SnGePb8 (R3m)

SnGePb8 was derived from SnGeSi8 (R3m; itself made from Si by substitution) by replacing Si by Pb.

VASP relaxed the cell in PBE, with PBE PAW potentials (Ge_d, Sn_d, Pb_d), a 520 eV cutoff, Gaussian smearing of 0.1 eV.

Computing times, on virtual CPUs of a shared server
Method | k-points | One run
PBE (VASP) | 8×8×8 | 2.8 min on 12 CPUs
r2SCAN (VASP) | 8×8×8 | 16 min on 4 CPUs
One run is the wall time to compute the 10-atom cell from scratch, at fixed geometry with those k-points, plus any analysis of its bands, orbitals and charges, which differs between methods.

A machine-learned potential finds that this structure, once disturbed, distorts and gains at least 194 meV per atom. The density of states is a broadened average over interpolated bands, and can be 20% or more from the value at the Fermi level itself.

Trigonal, R3m (No. 160, hexagonal axes), with a = 4.871 Å, c = 59.954 Å
Pb 3a (0, 0, 0.9504), 3a (0, 0, 0.3024), 3a (0, 0, 0.5513), 3a (0, 0, 0.1485), 3a (0, 0, 0.5003), 3a (0, 0, 0.7456), 3a (0, 0, 0.0979), 3a (0, 0, 0.3537)
Ge 3a (0, 0, 0.6992)
Sn 3a (0, 0, 0.9009)

Property | PBE
Formation energy (eV/atom) | 0.246
Volume per atom (Å³) | 41.06
Density of states at E_F (states/eV per atom) | 0.30

It has no band gap in PBE, and the states at the Fermi level are mainly Pb p. The machine-learned potential SevenNet-0 has no result, as its cell changes shape by over a third as it relaxes.

In PBE it is unstable against its elements.